Computed properties of Ba2Cu2Cd2S5 (C2/m)

The starting structure is a calculated one from the Open Quantum Materials Database.

Method
Structure relaxed by HSE06 in our DFT code. Relaxed separately: r2SCAN (our DFT code) and the machine-learned potential SevenNet-0.

Computing times, on virtual CPUs of a shared AMD EPYC server
Method | k-points | One run
HSE06 (our DFT code) | 4×4×2 | 55 s on 2 CPUs
r2SCAN (our DFT code) | 7×7×3 | 1.8 min on 1 CPU
r2SCAN+D3(BJ)-ATM (our DFT code) | 7×7×3 | 67 s on 1 CPU
DD-RSH-CAM (VASP) | 4×4×2 | not given
SevenNet-0 | n/a | under 1 s on 1 CPU
One run is the wall time to compute the 11-atom cell from scratch, at fixed geometry with those k-points, plus any analysis of its bands, orbitals and charges, which differs between methods. One run of DD-RSH-CAM (VASP) leaves out the run for its permittivity. Semilocal runs correct the energies, forces and stresses of HSE06 (our DFT code) for a coarse k-mesh, and a single run's time leaves them out.

The formation energy's elemental references include the S8 molecule. The HSE06 k-mesh is coarse, which can put its gap about 0.05 eV off.

Structure
data_Ba2Cu2Cd2S5
_symmetry_space_group_name_H-M 'C2/m'
_symmetry_Int_Tables_number 12
_cell_length_a 14.686
_cell_length_b 4.121
_cell_length_c 9.283
_cell_angle_alpha 90
_cell_angle_beta 113.65
_cell_angle_gamma 90
loop_
_atom_site_label
_atom_site_fract_x
_atom_site_fract_y
_atom_site_fract_z
S1 0 0 0
S2 0.1295 0 0.435
S3 0.3384 0 0.1896
Cu1 0.3705 0 0.4553
Cd1 0.0499 0 0.7586
Ba1 0.6701 0 0.1934

Properties
Property | Method and value
Band gap (eV) | HSE06 gives 2.16, r2SCAN gives 1.49
Formation energy (eV/atom) | HSE06 gives −1.221, r2SCAN gives −1.266, SevenNet-0 gives −1.046
Volume per atom (Å³) | HSE06 gives 23.39, r2SCAN gives 23.15, SevenNet-0 gives 23.70
Bulk modulus (GPa) | HSE06 gives 46, r2SCAN gives 49, SevenNet-0 gives 38

In HSE06 the gap is direct. Local-orbital PBEsol+D3(BJ) in the program SIESTA disagrees on the volume per atom, giving 21.01 Å³. The hybrid DD-RSH-CAM in the program VASP disagrees on the band gap, giving 2.72 eV.

Experiment
The measured band gap is 2.21 eV (quoted by Dudarev, 2023), while HSE06 gives 2.16 eV.

Stability
At 0 K, PBEsol in our DFT code finds no imaginary vibration at the zone centre.